Relaxed structures: La5Pb3S

One point defect at a time was put into La5Pb3S: S vacancy; Pb vacancy; N interstitial. The perfect cell has 36 atoms. Its lattice was held, and the atoms relaxed.

A neutral S vacancy in La5Pb3S (P63/mcm), 36-atom cell, relaxed in r2SCAN:
{"group": "P-31m", "cell": {"a": 9.667, "c": 14.307}, "sites": [["La", "2c", "1/3", "2/3", 0], ["La", "2d", "1/3", "2/3", 0.5], ["La", "4h", "1/3", "2/3", 0.2487], ["La", "6k", 0, 0.2419, 0.6263], ["La", "6k", 0, 0.2441, 0.1237], ["Pb", "6k", 0, 0.3929, 0.8761], ["Pb", "6k", 0, 0.396, 0.3749], ["S", "1b", 0, 0, 0.5], ["S", "2e", 0, 0, 0.2458]]}

A neutral S vacancy in La5Pb3S (P63/mcm), 36-atom cell, relaxed in PBEsol:
{"group": "P-31m", "cell": {"a": 9.579, "c": 13.908}, "sites": [["La", "2c", "1/3", "2/3", 0], ["La", "2d", "1/3", "2/3", 0.5], ["La", "4h", "1/3", "2/3", 0.2483], ["La", "6k", 0, 0.241, 0.6264], ["La", "6k", 0, 0.2454, 0.1244], ["Pb", "6k", 0, 0.3923, 0.8761], ["Pb", "6k", 0, 0.3963, 0.3752], ["S", "1b", 0, 0, 0.5], ["S", "2e", 0, 0, 0.2448]]}

A neutral Pb vacancy in La5Pb3S (P63/mcm), 36-atom cell, relaxed in r2SCAN:
{"group": "Amm2", "cell": {"a": 14.307, "b": 16.744, "c": 9.667}, "sites": [["La", "2a", 0, 0, 0.2467], ["La", "2b", 0.5, 0, 0.2374], ["La", "4c", 0.2432, 0, 0.7569], ["La", "4d", 0, 0.1221, 0.881], ["La", "4e", 0.5, 0.1239, 0.8776], ["La", "8f", 0.1274, 0.1666, 0.5008], ["La", "8f", 0.2515, 0.1207, 0.1218], ["La", "8f", 0.3737, 0.1711, 0.4995], ["Pb", "2a", 0, 0, 0.6069], ["Pb", "4c", 0.2585, 0, 0.3978], ["Pb", "4d", 0, 0.1978, 0.1991], ["Pb", "4e", 0.5, 0.1963, 0.1967], ["Pb", "8f", 0.2508, 0.1973, 0.8024], ["S", "4c", 0.1245, 0, 0.0036], ["S", "4c", 0.3763, 0, 0.9905]]}

A neutral Pb vacancy in La5Pb3S (P63/mcm), 36-atom cell, relaxed in PBEsol:
{"group": "Amm2", "cell": {"a": 13.908, "b": 16.592, "c": 9.579}, "sites": [["La", "2a", 0, 0, 0.7646], ["La", "2b", 0.5, 0, 0.7527], ["La", "4c", 0.2564, 0, 0.2422], ["La", "4d", 0, 0.1234, 0.1245], ["La", "4e", 0.5, 0.1217, 0.1179], ["La", "8f", 0.1259, 0.1704, 0.5015], ["La", "8f", 0.248, 0.1203, 0.8785], ["La", "8f", 0.3722, 0.1663, 0.4986], ["Pb", "2b", 0.5, 0, 0.3921], ["Pb", "4c", 0.2425, 0, 0.6022], ["Pb", "4d", 0, 0.196, 0.8041], ["Pb", "4e", 0.5, 0.1982, 0.8004], ["Pb", "8f", 0.2488, 0.1974, 0.1971], ["S", "4c", 0.1237, 0, 0.009], ["S", "4c", 0.3755, 0, 0.9959]]}

A neutral N interstitial in La5Pb3S (P63/mcm), 36-atom cell, relaxed in r2SCAN:
37
Lattice="9.6669 0 0 -4.8335 8.3718 0 0 0 14.3069" pbc="T T T"
S 0.044 0.015 0.013
La 0.016 5.523 0.006
La 2.376 0.065 1.809
La -1.116 2.189 1.809
Pb 2.148 3.317 1.809
N -0.865 4.476 1.809
Pb 6.59 5.089 1.809
La 3.669 6.387 1.809
Pb 1.041 8.358 1.809
S 0.044 0.015 3.605
La 0.016 5.523 3.612
La 4.884 2.694 3.652
La 1.22 2.022 5.41
Pb -1.889 3.294 5.449
Pb 2.983 5.039 5.41
La -3.619 6.333 5.407
Pb -0.975 8.359 5.438
La 2.531 8.357 5.385
La 4.867 2.783 7.205
La 0.052 5.568 7.192
S -4.799 8.365 7.177
La -1.141 2.028 8.962
Pb 1.941 3.295 8.962
Pb -2.878 5.061 8.962
La 3.7 6.329 8.962
La -2.445 8.356 8.962
Pb 1.052 8.355 8.962
La 4.867 2.783 10.72
La 0.052 5.568 10.733
S -4.799 8.365 10.748
La 1.22 2.022 12.515
Pb -1.889 3.294 12.475
Pb 2.983 5.039 12.515
La -3.619 6.333 12.518
Pb -0.975 8.359 12.487
La 2.531 8.357 12.54
La 4.884 2.694 14.273

A neutral N interstitial in La5Pb3S (P63/mcm), 36-atom cell, relaxed in PBEsol:
37
Lattice="9.5793 0 0 -4.7896 8.2959 0 0 0 13.908" pbc="T T T"
S 0.041 0.011 0.015
La 2.355 0.054 1.758
La -1.107 2.142 1.758
Pb 2.107 3.3 1.758
N -0.814 4.411 1.758
Pb 6.547 5.04 1.758
La 3.643 6.32 1.758
Pb 1.034 8.279 1.758
S 0.041 0.011 3.502
La 0.01 5.482 3.543
La 4.844 2.67 3.552
La 2.512 8.28 5.232
La 1.198 2.003 5.253
Pb -1.879 3.263 5.312
Pb 2.958 4.992 5.252
La -3.589 6.281 5.253
Pb -0.973 8.29 5.292
La 4.816 2.759 7
La 0.061 5.524 6.976
S -4.756 8.291 6.978
La -1.129 2.009 8.712
Pb 1.921 3.269 8.712
Pb -2.846 5.013 8.712
La 3.672 6.278 8.712
La -2.428 8.283 8.712
Pb 1.041 8.281 8.712
La 4.816 2.759 10.425
La 0.061 5.524 10.449
S -4.756 8.291 10.447
Pb -1.879 3.263 12.113
Pb -0.973 8.29 12.133
La 1.198 2.003 12.172
Pb 2.958 4.992 12.173
La -3.589 6.281 12.172
La 2.512 8.28 12.193
La 4.844 2.67 13.872
La 0.01 5.482 13.882
